Relaxed structures: Pd4Ag

Films of Pd4Ag were cut with (001), (010) or (110) faces. Each has the bulk's composition, and bare surfaces. Indices refer to the conventional cell of the ordered crystal (Immm). On the cubic axes of the simpler crystal in which Pd and Ag aren't told apart, (001) is of the type {110}, (010) is of the type {100} and (110) is of the type {111}. The in-plane lattice was held at the bulk's, and all atoms relaxed.

The (010) surface of Pd4Ag (Immm), 7.8 Å film, relaxed in r2SCAN:
20
Lattice="13.9371 0 0 0 2.7792 0 0 0 18.8722" pbc="T T F"
Ag 6.969 1.39 6.339
Pd 1.374 1.39 6.532
Pd 4.059 1.39 6.525
Pd 9.878 1.39 6.525
Pd 12.563 1.39 6.532
Pd 5.566 0 8.343
Pd 8.372 0 8.343
Ag 0 0 8.534
Pd 2.763 0 8.501
Pd 11.174 0 8.501
Ag 6.969 1.39 10.339
Pd 4.205 1.39 10.371
Pd 9.732 1.39 10.371
Pd 1.403 1.39 10.529
Pd 12.534 1.39 10.529
Pd 2.91 0 12.347
Pd 5.595 0 12.34
Pd 8.342 0 12.34
Pd 11.028 0 12.347
Ag 0 0 12.533

The (010) surface of Pd4Ag (Immm), 7.8 Å film, relaxed in PBEsol:
20
Lattice="13.8344 0 0 0 2.7571 0 0 0 18.8722" pbc="T T F"
Ag 6.917 1.379 6.372
Pd 1.365 1.379 6.573
Pd 4.035 1.379 6.562
Pd 9.8 1.379 6.562
Pd 12.47 1.379 6.573
Pd 5.524 0 8.355
Pd 8.31 0 8.355
Ag 0 0 8.547
Pd 2.742 0 8.511
Pd 11.092 0 8.511
Ag 6.917 1.379 10.326
Pd 4.175 1.379 10.362
Pd 9.659 1.379 10.362
Pd 1.393 1.379 10.517
Pd 12.441 1.379 10.517
Pd 2.882 0 12.31
Pd 5.553 0 12.299
Pd 8.282 0 12.299
Pd 10.952 0 12.31
Ag 0 0 12.5

The (110) surface of Pd4Ag (Immm), 9.0 Å film, relaxed in r2SCAN:
20
Lattice="4.8407 0 0 -2.4204 6.9686 0 0 0 19.7624" pbc="T T F"
Ag 1.658 0 6.353
Pd 4.095 1.424 6.497
Pd 1.686 2.823 6.508
Pd -0.734 4.145 6.508
Pd 1.675 5.544 6.497
Ag 3.228 0 8.725
Pd 0.822 1.4 8.74
Pd -1.598 5.568 8.74
Pd 3.23 2.8 8.775
Pd 0.809 4.169 8.775
Ag 4.797 0 11.037
Pd 2.362 1.4 11.022
Pd -0.046 2.8 10.988
Pd 2.374 4.169 10.988
Pd -0.059 5.568 11.022
Pd 3.929 1.424 13.265
Pd 1.497 2.823 13.254
Pd -0.923 4.145 13.254
Pd 1.509 5.544 13.265
Ag 1.526 0 13.409

The (110) surface of Pd4Ag (Immm), 9.0 Å film, relaxed in PBEsol:
20
Lattice="4.7883 0 0 -2.3941 6.9172 0 0 0 19.7624" pbc="T T F"
Ag 1.62 0 6.393
Pd 4.029 1.413 6.525
Pd 1.646 2.801 6.536
Pd -0.748 4.116 6.536
Pd 1.634 5.504 6.525
Ag 3.184 0 8.739
Pd 0.804 1.394 8.75
Pd -1.59 5.523 8.75
Pd 3.189 2.778 8.78
Pd 0.795 4.139 8.78
Ag 4.754 0 11.023
Pd 2.345 1.394 11.012
Pd -0.04 2.778 10.982
Pd 2.354 4.139 10.982
Pd -0.049 5.523 11.012
Pd 3.909 1.413 13.238
Pd 1.503 2.801 13.226
Pd -0.891 4.116 13.226
Pd 1.515 5.504 13.238
Ag 1.529 0 13.369
